Relaxed structures: Ta3N5

The outermost plane of Ta on both faces of a (001) film of Ta3N5 was replaced by V, Nb or Sb. The film has 16 atoms in its cell. They relaxed, at the in-plane lattice that an earlier step gave it.

A (001) film of Ta3N5, about 10 Å thick, relaxed in PBEsol (VASP):
16
Lattice="5.4627 -0.0007 0 -1.378 3.6278 0 0 0 22.03" pbc="T T F"
N 1.176 2.522 6.497
Ta 1.367 0.519 6.731
N 3.776 3.51 7.158
Ta 2.337 2.963 8.307
N 2.316 0.88 8.401
N 3.664 3.467 9.789
N 1.151 2.513 10.216
Ta 1.315 0.499 10.5
Ta 2.77 3.128 11.53
N 2.934 1.114 11.814
N 0.42 0.16 12.241
N 1.768 2.747 13.629
Ta 1.748 0.664 13.723
N 0.309 0.117 14.872
Ta 2.717 3.108 15.299
N 2.908 1.105 15.533

A (001) film of Ta3N5, about 10 Å thick, with V for the outermost Ta, relaxed in PBEsol (VASP):
16
Lattice="5.4627 -0.0007 0 -1.378 3.6278 0 0 0 22.016" pbc="T T F"
N 1.099 2.493 6.676
V 1.327 0.504 6.888
N 3.891 3.554 7.246
Ta 2.256 2.932 8.312
N 2.297 0.872 8.431
N 3.657 3.465 9.785
N 1.156 2.515 10.192
Ta 1.298 0.493 10.484
Ta 2.786 3.134 11.532
N 2.929 1.112 11.824
N 0.428 0.163 12.231
N 1.788 2.755 13.584
Ta 1.829 0.695 13.704
N 0.194 0.074 14.77
V 2.757 3.123 15.128
N 2.986 1.134 15.34

A (001) film of Ta3N5, about 10 Å thick, with Nb for the outermost Ta, relaxed in PBEsol (VASP):
16
Lattice="5.4627 -0.0007 0 -1.378 3.6278 0 0 0 22.016" pbc="T T F"
N 1.193 2.529 6.547
Nb 1.336 0.507 6.738
N 3.781 3.512 7.177
Ta 2.286 2.944 8.317
N 2.298 0.873 8.42
N 3.663 3.467 9.777
N 1.151 2.513 10.209
Ta 1.305 0.496 10.492
Ta 2.779 3.131 11.524
N 2.934 1.114 11.807
N 0.422 0.16 12.239
N 1.787 2.754 13.596
Ta 1.798 0.683 13.699
N 0.304 0.115 14.839
Nb 2.749 3.12 15.278
N 2.892 1.098 15.469

A (001) film of Ta3N5, about 10 Å thick, with Sb for the outermost Ta, relaxed in PBEsol (VASP):
16
Lattice="5.4627 -0.0007 0 -1.378 3.6278 0 0 0 22.016" pbc="T T F"
Sb 1.003 0.381 6.828
N 0.859 2.402 6.778
N 3.305 3.331 6.836
N 2.232 0.848 8.447
Ta 2.275 2.94 8.37
N 3.672 3.47 9.733
N 1.126 2.503 10.272
Ta 1.308 0.497 10.465
Ta 2.777 3.13 11.551
N 2.959 1.124 11.744
N 0.413 0.157 12.283
Ta 1.809 0.687 13.646
N 1.852 2.779 13.569
N 0.78 0.296 15.18
N 3.226 1.225 15.238
Sb 3.081 3.246 15.188
